Relaxed structures: Nb2WCo8Al

In Nb2WCo8Al, one W atom in 4 was replaced by Mo or Re. All runs used one cell of 48 atoms, in which the atoms and the lattice relaxed.

Nb2WCo8Al (R3m), relaxed in PBEsol:
{"group": "R3m", "cell": {"a": 4.651, "c": 22.814}, "sites": [["Al", "3a", 0, 0, 0.8731], ["Co", "3a", 0, 0, 0.1881], ["Co", "3a", 0, 0, 0.6872], ["Co", "9b", 0.0046, 0.5023, 0.938], ["Co", "9b", 0.1671, 0.3343, 0.7692], ["Nb", "3a", 0, 0, 0.5024], ["Nb", "3a", 0, 0, 0.9986], ["W", "3a", 0, 0, 0.379]]}

Nb2WCo8Al (R3m), relaxed in r2SCAN:
{"group": "R3m", "cell": {"a": 4.666, "c": 22.893}, "sites": [["Al", "3a", 0, 0, 0.8725], ["Co", "3a", 0, 0, 0.1881], ["Co", "3a", 0, 0, 0.6872], ["Co", "9b", 0.0055, 0.5027, 0.938], ["Co", "9b", 0.1672, 0.3345, 0.769], ["Nb", "3a", 0, 0, 0.5031], ["Nb", "3a", 0, 0, 0.998], ["W", "3a", 0, 0, 0.3799]]}

Mo substituting for W in Nb2WCo8Al (R3m), 1 in 4, spin-polarized, relaxed in PBEsol:
{"group": "R3m", "cell": {"a": 9.303, "c": 22.81}, "sites": [["Al", "3a", 0, 0, 0.8732], ["Al", "9b", 0.167, 0.334, 0.2067], ["Co", "3a", 0, 0, 0.1877], ["Co", "3a", 0, 0, 0.6871], ["Co", "9b", 0.0832, 0.1663, 0.1022], ["Co", "9b", 0.0843, 0.1687, 0.6047], ["Co", "9b", 0.1647, 0.0824, 0.2706], ["Co", "9b", 0.1669, 0.0835, 0.7693], ["Co", "9b", 0.167, 0.334, 0.5216], ["Co", "9b", 0.1672, 0.3344, 0.0206], ["Co", "18c", 0.0002, 0.2509, 0.4363], ["Co", "18c", 0.0846, 0.4158, 0.6049], ["Mo", "3a", 0, 0, 0.379], ["Nb", "3a", 0, 0, 0.5014], ["Nb", "3a", 0, 0, 0.9989], ["Nb", "9b", 0.0021, 0.501, 0.999], ["Nb", "9b", 0.1669, 0.3339, 0.8355], ["W", "9b", 0.001, 0.5005, 0.3783]]}

Mo substituting for W in Nb2WCo8Al (R3m), 1 in 4, spin-polarized, relaxed in r2SCAN (doubtful):
{"group": "R3m", "cell": {"a": 9.499, "c": 23.182}, "sites": [["Al", "3a", 0, 0, 0.8752], ["Al", "9b", 0.1668, 0.3337, 0.2087], ["Co", "3a", 0, 0, 0.1879], ["Co", "3a", 0, 0, 0.6872], ["Co", "9b", 0, 0.5, 0.1879], ["Co", "9b", 0.0004, 0.5002, 0.6873], ["Co", "9b", 0.0831, 0.1661, 0.6039], ["Co", "9b", 0.0837, 0.1673, 0.1047], ["Co", "9b", 0.166, 0.083, 0.7713], ["Co", "9b", 0.1674, 0.0837, 0.2703], ["Co", "18c", 0.0005, 0.2502, 0.9372], ["Co", "18c", 0.0833, 0.416, 0.1048], ["Mo", "3a", 0, 0, 0.3753], ["Nb", "3a", 0, 0, 0.0016], ["Nb", "3a", 0, 0, 0.497], ["Nb", "9b", 0.0005, 0.5002, 0.0016], ["Nb", "9b", 0.1668, 0.3335, 0.8305], ["W", "9b", 0.0007, 0.5004, 0.3751]]}

Re substituting for W in Nb2WCo8Al (R3m), 1 in 4, spin-polarized, relaxed in PBEsol:
{"group": "R3m", "cell": {"a": 9.3, "c": 22.809}, "sites": [["Al", "3a", 0, 0, 0.627], ["Al", "9b", 0.0025, 0.5012, 0.6261], ["Co", "3a", 0, 0, 0.3157], ["Co", "3a", 0, 0, 0.8132], ["Co", "9b", 0.0048, 0.5024, 0.3107], ["Co", "9b", 0.0134, 0.5067, 0.8127], ["Co", "9b", 0.0824, 0.1648, 0.233], ["Co", "9b", 0.0832, 0.1664, 0.7307], ["Co", "9b", 0.1659, 0.0829, 0.401], ["Co", "9b", 0.1682, 0.0841, 0.8953], ["Co", "18c", 0, 0.2518, 0.0623], ["Co", "18c", 0.0018, 0.2497, 0.5602], ["Nb", "3a", 0, 0, 0.0003], ["Nb", "3a", 0, 0, 0.5012], ["Nb", "9b", 0.0013, 0.5007, 0.9978], ["Nb", "9b", 0.1709, 0.3418, "5/6"], ["Re", "3a", 0, 0, 0.119], ["W", "9b", 0.1679, 0.3358, 0.4556]]}

Re substituting for W in Nb2WCo8Al (R3m), 1 in 4, spin-polarized, relaxed in r2SCAN (doubtful):
{"group": "R3m", "cell": {"a": 9.487, "c": 23.179}, "sites": [["Al", "3a", 0, 0, 0.3751], ["Al", "9b", 0.1668, 0.3337, 0.7088], ["Co", "3a", 0, 0, 0.1873], ["Co", "3a", 0, 0, 0.6883], ["Co", "9b", 0.0001, 0.5, 0.6879], ["Co", "9b", 0.0831, 0.1663, 0.1038], ["Co", "9b", 0.0839, 0.1678, 0.6048], ["Co", "9b", 0.1661, 0.083, 0.2712], ["Co", "9b", 0.1669, 0.3338, 0.5206], ["Co", "9b", 0.1673, 0.0836, 0.7709], ["Co", "18c", 0.0005, 0.2502, 0.4371], ["Co", "18c", 0.0842, 0.4171, 0.6046], ["Nb", "3a", 0, 0, 0.5013], ["Nb", "3a", 0, 0, 0.9963], ["Nb", "9b", 0.0031, 0.5015, 0.5019], ["Nb", "9b", 0.1667, 0.3334, 0.3303], ["Re", "3a", 0, 0, 0.8755], ["W", "9b", 0.0003, 0.5001, 0.8751]]}
